Tm2Mn12GaGe11 (P6mm)

The starting structure is Materials Project mp-1216985.

Method
VASP relaxed the atoms and the lattice in PBE, with PBE PAW potentials (Mn_pv, Ga_d, Ge_d, Tm_3), a 520 eV cutoff, Gaussian smearing of 0.1 eV and 6×6×2 k-points along the computed cell's own vectors. The spins are collinear and spin–orbit coupling is left out, so no moment has an orbital part. An atom's moment is the part within a sphere round it, so the atoms' moments needn't add up to the cell's. In a test, such moments on V to Ni lay typically 0.2 to 0.4 μB from measured ordered moments. In a test, a search of spin orders like the one below ended with antiparallel spins for three in four known antiferromagnets, and with parallel ones for seven in eight ferromagnets.

Computing times, on virtual CPUs of a shared Intel Xeon server
Method | k-points | Work | Runs | Total CPU time
PBE (VASP) | 6×6×2 | 1 cell of 26 atoms, relaxed | 4 | 10 h
A total includes any relaxation, mostly from another method's geometry, and further runs for band edges, spin states, other properties or references, whose cells and meshes can differ.

The 4f electrons of Tm are frozen in the core, as in Tm³⁺, so no computed moment includes theirs. By Hund's rules the free ion has 7 μB, from spin and orbit together, and a crystal's field can lower that. The PBE formation energy is against the pure elements, each relaxed by the same method, and has no fitted corrections. In a test on known compounds, such values lay typically 0.05 eV per atom from measured enthalpies, and over 0.18 in one case of ten. It doesn't show whether the crystal is stable against other compounds.

Results
Net spin moment of the 26-atom cell, without the 4f electrons of Tm: PBE gives 23.00 μB
Formation energy: PBE gives −0.298 eV/atom
Volume: PBE gives 14.45 Å³ per atom

In PBE the state given has parallel spins, and no gap or one of under 0.1 eV. Its spins started with sizes of 4 μB on Mn. The crystal was first relaxed from a start with parallel spins, and two other patterns of signs were then tried at that geometry. The first state is the one given. The nearest other had antiparallel spins that don't cancel, with a net moment of 10.97 μB for this cell, and lay 24 meV per atom of Mn above it. An order that wasn't tried may lie lower. The relaxation kept the symmetry of the atoms and their starting spins. Any distortions of under 0.02 Å were then averaged out.

Structure
The crystal is hexagonal, P6mm (No. 183), with a = 5.165 Å, c = 16.260 Å. These and the sites are of the conventional cell, and the computed one has 26 atoms.

Element | Site | Position | Spin moment in PBE, without the 4f electrons of Tm (μB)
Mn | 3c | 0, 1/2, 0.1238 | 2.02
Mn | 3c | 0, 1/2, 0.6253 | 2.08
Mn | 3c | 0, 1/2, 0.3751 | 2.09
Mn | 3c | 0, 1/2, 0.8747 | 2.07
Ga | 1a | 0, 0, 0.1732 | −0.09
Ge | 2b | 1/3, 2/3, 0.5001 | −0.11
Ge | 2b | 1/3, 2/3, 0.9998 | −0.10
Ge | 2b | 1/3, 2/3, 0.2484 | −0.10
Ge | 2b | 1/3, 2/3, 0.7501 | −0.10
Ge | 1a | 0, 0, 0.6722 | −0.10
Ge | 1a | 0, 0, 0.3298 | −0.09
Ge | 1a | 0, 0, 0.8293 | −0.10
Tm | 1a | 0, 0, 0.0013 | −0.32
Tm | 1a | 0, 0, 0.5008 | −0.32